MgOCl (C2/m)

MgOCl was modelled from CaOCl (C2/m) by replacing Ca by Mg.

Method
The geometry is from HSE06+D3 (VASP, 520 eV cutoff) under symmetry constraints. Single-point runs followed with RPA@r2SCAN (VASP). Values from r2SCAN+D3(BJ) (our DFT code) follow a separate relaxation.

Computing times, on virtual CPUs of a shared AMD EPYC server
Method | k-points | One run
HSE06+D3 (VASP) | 5×5×2 | not given
r2SCAN+D3(BJ) (our DFT code) | 8×8×4 | 28 s on 1 CPU
r2SCAN+rVV10 (VASP) | 8×8×4 | not given
MN15-L (VASP) | 8×8×4 | not given
DD-r2SCANH (VASP) | 5×5×2 | not given
RPA@r2SCAN (VASP) | n/a | not given
HSE06+BSE (VASP) | 9×9×4 | not given
One run is the wall time to compute the 6-atom cell from scratch, at fixed geometry with those k-points, plus any analysis of its bands, orbitals and charges, which differs between methods. One run of DD-r2SCANH (VASP) leaves out the run for its permittivity. Semilocal runs correct the energies, forces and stresses of HSE06+D3 (VASP) for a coarse k-mesh, and a single run's time leaves them out. The time of a method with +BSE in its name includes its semilocal bands and screening, but not the run whose gap it borrows. The RPA's time for a cell covers about twenty starts of its program, on the primitive cell and several k-meshes, which count as one run.

A machine-learned potential finds that this structure, once disturbed, distorts and gains at least 73 meV per atom. The RPA's numerical error is about 5 meV per atom in a crystal with a clear gap and 15 in one without, or at times three times that, so it doesn't resolve smaller differences. HSE06+D3 (VASP): In tests on layered crystals, this functional mostly had a layer's own lattice within 1%, but put the layers 2 to 3% too far apart. The HSE06+D3 k-mesh is coarse, which can put its gap about 0.05 eV off.

Structure
The crystal is monoclinic (C2/m). Its primitive cell in extended XYZ format, in Å:
6
Lattice="2.8488 -1.9205 -0.1128 2.8488 1.9205 -0.1128 -0.9369 0 8.611" pbc="T T T"
O 2.849 -0.731 -0.113
O 2.849 0.731 -0.113
Cl 1.068 0 2.635
Cl 3.693 0 5.751
Mg 0.174 0 7.265
Mg 4.587 0 1.12

Mg has 3 Cl at 2.47 to 2.53 and 4 O at 2.11 to 2.25 Å.

Properties
Property | Method and value
Band gap (eV) | HSE06+D3 gives 4.86, r2SCAN+D3(BJ) gives 3.03
Formation energy (eV/atom) | r2SCAN+D3(BJ) gives −1.958, RPA@r2SCAN gives −1.976
Volume per atom (Å³) | HSE06+D3 gives 15.64, r2SCAN+D3(BJ) gives 15.39
Highest TO phonon at Γ (cm⁻¹) | HSE06+D3 gives 1029, r2SCAN+D3(BJ) gives 959

In HSE06+D3 the gap is indirect. The hybrid DD-r2SCANH in the program VASP disagrees on the band gap, giving 7.28 eV. Excitons were added by the Bethe-Salpeter equation (HSE06+BSE, in VASP), on r2SCAN bands moved rigidly to the gap of HSE06+D3. In tests, such excitons' binding energies lay 10 to 90% above those of published calculations. The ions are held still. In a polar crystal their screening weakens the real binding, at times severalfold if it is well under 1 eV. In HSE06+BSE, the lowest direct exciton's binding energy is 2.99 eV. The binding energy counts from the smallest direct gap, and that exciton is dark or weak.

Stability
At 0 K, HSE06+D3 finds it unstable, with imaginary vibration at the zone centre (down to 173i cm⁻¹).